Relaxed structures: TaAs2

One point defect at a time was put into TaAs2: Ta-on-As antisite (5-fold site); O interstitial; P interstitial. The perfect cell has 36 atoms. Its lattice was held, and the atoms relaxed.

TaAs2 (C2/m), relaxed in r2SCAN+D3(BJ)-ATM:
{"group": "C2/m", "cell": {"a": 9.337, "b": 3.402, "c": 7.771, "beta": 119.75}, "sites": [["As", "4i", 0.0947, 0.5, 0.8939], ["As", "4i", 0.1394, 0, 0.5278], ["Ta", "4i", 0.1572, 0, 0.196]]}

A neutral Ta-on-As antisite (5-fold site) in TaAs2 (C2/m), 36-atom cell, relaxed in r2SCAN:
36
Lattice="0.8095 5.1264 6.7687 0.8095 -5.1264 6.7687 9.3647 0 0.0009" pbc="T T T"
Ta 3.273 -0.488 1.098
Ta 0.559 0.059 1.32
As 1.557 -1.674 3.117
As 1.532 1.736 3.137
As 6.242 0.005 3.186
As 3.929 1.66 3.487
As 3.994 -1.647 3.567
As 8.605 0.028 3.603
Ta 4.757 -3.419 5.448
Ta 9.485 -1.678 5.414
Ta 4.791 0.038 5.433
Ta 9.493 1.727 5.426
Ta 4.776 3.391 5.378
As 6.785 -1.678 6.027
As 2.121 0.013 6.04
As 6.816 1.701 6.01
As 2.15 -3.461 6.095
As 2.167 3.52 6.053
As 8.825 -3.375 7.426
As 8.915 3.414 7.444
As 4.195 -1.709 7.464
As 8.878 0.016 7.459
As 4.213 1.782 7.5
Ta 6.202 -3.413 8.073
Ta 1.509 -1.686 8.074
Ta 6.205 0.016 8.076
Ta 1.542 1.731 8.075
Ta 6.377 3.336 8.102
As 7.044 -1.703 9.925
As 2.352 0.011 9.943
As 7.064 1.67 9.993
As 9.44 -1.685 10.33
As 4.755 -0.003 10.325
As 9.452 1.721 10.331
Ta 10.251 0.023 12.181
As 7.473 -0.021 12.85

A neutral Ta-on-As antisite (5-fold site) in TaAs2 (C2/m), 36-atom cell, relaxed in PBEsol:
36
Lattice="0.8178 5.0573 6.732 0.8178 -5.0573 6.732 9.3291 0 0.0167" pbc="T T T"
Ta 3.245 -0.494 1.112
Ta 0.563 0.06 1.307
As 1.547 -1.653 3.115
As 1.527 1.715 3.125
As 6.22 0.008 3.186
As 3.929 1.63 3.473
As 3.997 -1.633 3.561
As 8.587 0.031 3.593
Ta 4.745 -3.383 5.438
Ta 9.459 -1.655 5.405
Ta 4.786 0.036 5.419
Ta 9.469 1.709 5.416
Ta 4.766 3.342 5.357
As 2.152 -3.408 6.041
As 6.781 -1.659 5.987
As 2.136 0.017 5.992
As 6.813 1.679 5.966
As 2.173 3.475 5.996
As 8.793 -3.326 7.418
As 8.848 0.022 7.45
As 8.882 3.372 7.434
As 4.183 -1.689 7.452
As 4.2 1.75 7.48
Ta 6.192 -3.374 8.032
Ta 1.517 -1.66 8.025
Ta 6.196 0.019 8.037
Ta 1.553 1.716 8.025
Ta 6.356 3.296 8.064
As 7.028 -1.683 9.881
As 2.353 0.016 9.894
As 7.042 1.646 9.958
As 9.428 -1.66 10.283
As 4.76 -0.006 10.271
As 9.436 1.705 10.281
Ta 10.231 0.027 12.134
As 7.492 -0.024 12.767

A neutral Ta-on-As antisite (5-fold site) in TaAs2 (C2/m), 36-atom cell, relaxed in r2SCAN+D3(BJ)-ATM:
36
Lattice="0.8094 5.1032 6.7468 0.8094 -5.1032 6.7468 9.3372 0 0.0041" pbc="T T T"
Ta 3.26 -0.482 1.098
Ta 0.557 0.059 1.316
As 1.554 -1.666 3.112
As 1.53 1.729 3.129
As 6.225 0.006 3.179
As 3.918 1.652 3.476
As 3.983 -1.642 3.558
As 8.579 0.028 3.594
Ta 4.744 -3.405 5.433
Ta 9.458 -1.671 5.4
Ta 4.778 0.037 5.418
Ta 9.467 1.72 5.412
Ta 4.764 3.376 5.361
As 6.77 -1.671 6.005
As 2.119 0.013 6.017
As 6.801 1.694 5.988
As 2.164 3.504 6.029
As 2.147 -3.445 6.071
As 8.799 -3.359 7.409
As 4.184 -1.702 7.445
As 8.853 0.017 7.442
As 8.889 3.399 7.427
As 4.202 1.773 7.481
Ta 6.187 -3.399 8.048
Ta 1.509 -1.678 8.048
Ta 1.542 1.724 8.049
Ta 6.191 0.016 8.052
Ta 6.36 3.322 8.078
As 7.028 -1.696 9.896
As 2.35 0.012 9.912
As 7.048 1.662 9.964
As 9.415 -1.678 10.298
As 4.744 -0.003 10.291
As 9.427 1.714 10.299
Ta 10.224 0.023 12.145
As 7.461 -0.021 12.805

A neutral O interstitial in TaAs2 (C2/m), 36-atom cell, relaxed in r2SCAN:
37
Lattice="0.8095 5.1264 6.7687 0.8095 -5.1264 6.7687 9.3647 0 0.0009" pbc="T T T"
O 6.109 0.046 0.6
As 3.32 0.046 0.696
Ta 0.673 0.046 1.34
As 1.523 -1.65 3.219
As 1.523 1.743 3.219
As 6.172 0.046 3.341
As 3.91 -1.65 3.629
As 8.582 0.046 3.604
As 3.91 1.742 3.629
Ta 4.746 -3.353 5.449
Ta 4.746 3.446 5.449
Ta 9.44 -1.653 5.466
Ta 4.746 0.046 5.521
Ta 9.44 1.745 5.466
As 2.084 -3.368 6.082
As 6.762 -1.695 6.098
As 2.083 0.046 6.077
As 6.762 1.787 6.098
As 2.084 3.461 6.082
As 8.899 -3.312 7.529
As 4.186 -1.675 7.544
As 8.865 0.046 7.512
As 4.186 1.768 7.544
As 8.899 3.405 7.529
Ta 1.523 -1.66 8.113
Ta 6.195 0.046 8.127
Ta 1.523 1.752 8.113
Ta 6.188 -3.368 8.191
Ta 6.188 3.46 8.191
As 7.036 -1.679 9.979
As 2.341 0.046 9.992
As 7.036 1.771 9.979
As 9.447 -1.695 10.349
As 9.447 1.787 10.349
As 4.729 0.046 10.36
Ta 10.247 0.046 12.214
As 7.549 0.046 12.324

A neutral O interstitial in TaAs2 (C2/m), 36-atom cell, relaxed in PBEsol:
37
Lattice="0.8178 5.0573 6.732 0.8178 -5.0573 6.732 9.3291 0 0.0167" pbc="T T T"
O 6.121 0.046 0.597
As 3.309 0.046 0.717
Ta 0.674 0.046 1.33
As 1.515 -1.628 3.208
As 1.515 1.719 3.208
As 6.145 0.046 3.328
As 3.905 -1.627 3.612
As 8.561 0.046 3.591
As 3.905 1.718 3.612
Ta 4.736 -3.306 5.436
Ta 4.736 3.397 5.436
Ta 9.411 -1.63 5.456
Ta 4.734 0.046 5.501
Ta 9.411 1.722 5.456
As 2.094 -3.32 6.034
As 2.093 0.046 6.027
As 2.094 3.411 6.034
As 6.754 -1.671 6.054
As 6.754 1.762 6.054
As 8.867 -3.261 7.524
As 4.172 -1.65 7.529
As 8.834 0.046 7.506
As 4.172 1.741 7.529
As 8.867 3.352 7.524
Ta 6.176 -3.322 8.147
Ta 1.533 -1.633 8.068
Ta 6.186 0.046 8.087
Ta 1.533 1.725 8.068
Ta 6.176 3.413 8.147
As 7.018 -1.657 9.941
As 2.343 0.046 9.949
As 7.018 1.749 9.941
As 9.434 -1.671 10.304
As 4.738 0.046 10.311
As 9.434 1.762 10.304
As 7.552 0.046 12.231
Ta 10.225 0.046 12.174

A neutral O interstitial in TaAs2 (C2/m), 36-atom cell, relaxed in r2SCAN+D3(BJ)-ATM:
37
Lattice="0.8094 5.1032 6.7468 0.8094 -5.1032 6.7468 9.3372 0 0.0041" pbc="T T T"
O 6.1 0.046 0.596
As 3.311 0.046 0.698
Ta 0.672 0.046 1.336
As 1.52 -1.643 3.21
As 1.52 1.735 3.21
As 6.156 0.046 3.331
As 3.898 -1.642 3.618
As 8.556 0.046 3.594
As 3.898 1.734 3.618
Ta 4.734 -3.337 5.433
Ta 4.734 3.429 5.433
Ta 9.413 -1.645 5.452
Ta 4.733 0.046 5.504
Ta 9.413 1.737 5.452
As 2.081 -3.353 6.06
As 6.746 -1.687 6.077
As 2.08 0.046 6.054
As 6.746 1.779 6.077
As 2.081 3.445 6.06
As 8.874 -3.296 7.513
As 4.175 -1.667 7.525
As 8.84 0.046 7.496
As 4.175 1.759 7.525
As 8.874 3.388 7.513
Ta 1.523 -1.651 8.088
Ta 6.18 0.046 8.102
Ta 1.523 1.743 8.088
Ta 6.173 -3.352 8.166
Ta 6.173 3.444 8.166
As 7.019 -1.672 9.951
As 2.339 0.046 9.962
As 7.019 1.764 9.951
As 9.422 -1.687 10.318
As 4.718 0.046 10.328
As 9.422 1.779 10.318
Ta 10.22 0.046 12.178
As 7.532 0.046 12.279

A neutral P interstitial in TaAs2 (C2/m), 36-atom cell, relaxed in r2SCAN:
37
Lattice="0.8095 5.1264 6.7687 0.8095 -5.1264 6.7687 9.3647 0 0.0009" pbc="T T T"
As 3.397 0.006 0.739
Ta 0.751 -0.004 1.284
P 7.242 1.709 3.046
As 1.535 -1.734 3.167
As 1.549 1.709 3.17
As 6.115 -0.233 3.281
As 8.773 -0.07 3.543
As 3.916 -1.755 3.592
As 3.969 1.709 3.61
Ta 9.491 -1.725 5.423
Ta 4.8 -3.418 5.468
Ta 4.745 -0.015 5.478
Ta 9.51 1.709 5.463
Ta 4.745 3.433 5.478
As 2.126 -3.418 6.017
As 2.112 -0.003 6.024
As 6.772 1.709 6.015
As 2.112 3.42 6.024
As 6.8 -1.705 6.069
As 8.948 -3.418 7.39
As 4.206 -1.715 7.507
As 8.887 -0.007 7.465
As 4.179 1.709 7.486
As 8.887 3.425 7.465
Ta 6.224 -3.418 8.067
Ta 1.561 -1.705 8.053
Ta 6.192 0.037 8.081
Ta 1.515 1.709 8.056
Ta 6.192 3.38 8.081
As 2.345 0.025 9.936
As 7.033 1.709 9.97
As 6.924 -1.476 10.05
As 9.583 -1.638 10.312
As 9.449 1.709 10.317
As 4.725 0.047 10.361
Ta 10.3 0.016 12.191
As 7.609 -0.004 12.838

A neutral P interstitial in TaAs2 (C2/m), 36-atom cell, relaxed in PBEsol:
37
Lattice="0.8178 5.0573 6.732 0.8178 -5.0573 6.732 9.3291 0 0.0167" pbc="T T T"
As 3.377 0.007 0.766
Ta 0.748 -0.006 1.276
P 7.226 1.686 3.1
As 1.53 -1.72 3.152
As 1.54 1.686 3.161
As 6.089 -0.263 3.261
As 8.752 -0.085 3.54
As 3.908 -1.745 3.572
As 3.971 1.686 3.585
Ta 9.469 -1.708 5.417
Ta 9.476 1.686 5.448
Ta 4.798 -3.372 5.459
Ta 4.738 -0.021 5.454
Ta 4.738 3.393 5.454
As 6.766 1.686 5.943
As 2.145 -3.372 5.979
As 6.798 -1.681 6.03
As 2.125 -0.003 5.969
As 2.125 3.375 5.969
As 8.911 -3.372 7.4
As 4.194 -1.693 7.498
As 8.851 -0.007 7.455
As 4.158 1.686 7.454
As 8.851 3.379 7.455
Ta 6.226 -3.372 8.045
Ta 1.566 -1.68 8.008
Ta 6.176 0.047 8.033
Ta 1.519 1.686 8
Ta 6.176 3.324 8.033
As 2.348 0.034 9.884
As 7.016 1.686 9.934
As 6.907 -1.422 9.993
As 9.57 -1.601 10.272
As 4.726 0.059 10.304
As 9.44 1.686 10.27
Ta 10.286 0.022 12.149
As 7.616 -0.005 12.762

A neutral P interstitial in TaAs2 (C2/m), 36-atom cell, relaxed in r2SCAN+D3(BJ)-ATM:
37
Lattice="0.8094 5.1032 6.7468 0.8094 -5.1032 6.7468 9.3372 0 0.0041" pbc="T T T"
As 3.387 0.008 0.743
Ta 0.751 -0.004 1.279
P 7.226 1.701 3.059
As 1.534 -1.727 3.156
As 1.546 1.701 3.16
As 6.099 -0.236 3.273
As 8.747 -0.074 3.53
As 3.905 -1.748 3.58
As 3.957 1.701 3.599
Ta 9.463 -1.718 5.408
Ta 9.481 1.701 5.446
Ta 4.788 -3.402 5.453
Ta 4.731 -0.017 5.462
Ta 4.731 3.419 5.462
As 2.123 -3.402 5.993
As 6.785 -1.698 6.049
As 2.109 -0.002 5.999
As 6.754 1.701 5.99
As 2.109 3.404 5.999
As 8.921 -3.402 7.375
As 8.861 -0.007 7.446
As 8.861 3.409 7.446
As 4.196 -1.709 7.49
As 4.168 1.701 7.466
Ta 6.213 -3.402 8.049
Ta 1.56 -1.697 8.026
Ta 1.514 1.701 8.028
Ta 6.177 0.037 8.056
Ta 6.177 3.365 8.056
As 2.343 0.026 9.903
As 7.017 1.701 9.941
As 6.908 -1.465 10.02
As 9.556 -1.627 10.277
As 4.714 0.047 10.327
As 9.425 1.701 10.285
Ta 10.273 0.017 12.154
As 7.594 -0.003 12.796
